Co3In6Al3Ge (P63/mmc)

The starting structure is that of Cr3Al9Si (P63/mmc), with Cr replaced by Co, the Al on one of its sites replaced by In, and Si replaced by Ge.

VASP relaxed the atoms and the lattice in PBE, with PBE PAW potentials (Al, Co, Ge_d, In_d), a 520 eV cutoff, Gaussian smearing of 0.1 eV and 4×4×3 k-points along the computed cell's own vectors. The spins are collinear and spin–orbit coupling is left out, so no moment has an orbital part. An atom's moment is the part within a sphere round it, so the atoms' moments needn't add up to the cell's.

Computing times, on virtual CPUs of a shared Intel Xeon server
Method | k-points | Work | Runs | Total CPU time
PBE (VASP) | 4×4×3 | 1 cell of 26 atoms, relaxed | 4 | 3.7 h
A total includes any relaxation, mostly from another method's geometry, and further runs for band edges, spin states, other properties or references, whose cells and meshes can differ.

A machine-learned potential finds that the relaxed structure, once disturbed, distorts and gains about 55 meV per atom or more. The PBE formation energy is against the pure elements, each relaxed by the same method, and has no fitted corrections. In a test on known compounds, such values lay typically 0.05 eV per atom from measured enthalpies, and over 0.18 in one case of ten.

The crystal is hexagonal (P63/mmc). Its 26-atom cell in POSCAR format:
Co3In6Al3Ge
1.0
8.0927 0 0
-4.0464 7.0085 0
0 0 8.25
Al Co Ge In
6 6 2 12
Direct
0.9031 0.4515 0.75
0.0969 0.5485 0.25
0.5485 0.4515 0.75
0.4515 0.5485 0.25
0.5485 0.0969 0.75
0.4515 0.9031 0.25
0.2698 0.1349 0.75
0.7302 0.8651 0.25
0.8651 0.1349 0.75
0.1349 0.8651 0.25
0.8651 0.7302 0.75
0.1349 0.2698 0.25
0 0 0.5
0 0 0
0.4087 0.2044 0.0668
0.5913 0.7956 0.9332
0.7956 0.2044 0.0668
0.5913 0.7956 0.5668
0.2044 0.7956 0.9332
0.4087 0.2044 0.4332
0.7956 0.5913 0.0668
0.2044 0.7956 0.5668
0.2044 0.4087 0.9332
0.7956 0.2044 0.4332
0.2044 0.4087 0.5668
0.7956 0.5913 0.4332

Spin moments in μB, in the same order of atoms:
PBE: 0.00 0.00 0.00 0.00 0.00 0.00 0.00 0.00 0.00 0.00 0.00 0.00 0.00 0.00 0.00 0.00 0.00 0.00 0.00 0.00 0.00 0.00 0.00 0.00 0.00 0.00

Property | Method and value
Net spin moment of the 26-atom cell | PBE gives 0.00 μB
Formation energy | PBE gives 0.046 eV/atom
Volume | PBE gives 18.00 Å³ per atom

In PBE the state given has no atom with a moment of 0.1 μB or more, and no gap or one of under 0.1 eV. Its spins started with sizes of 2.5 μB on Co. The crystal was first relaxed from a start with parallel spins, and two other patterns of signs were then tried at that geometry. Both ended with much the same moments as the first. An order that wasn't tried may lie lower. The relaxation kept the symmetry of the atoms and their starting spins. Any distortions of under 0.02 Å were then averaged out.

As the formation energy is positive, the crystal is unstable against its elements in this method.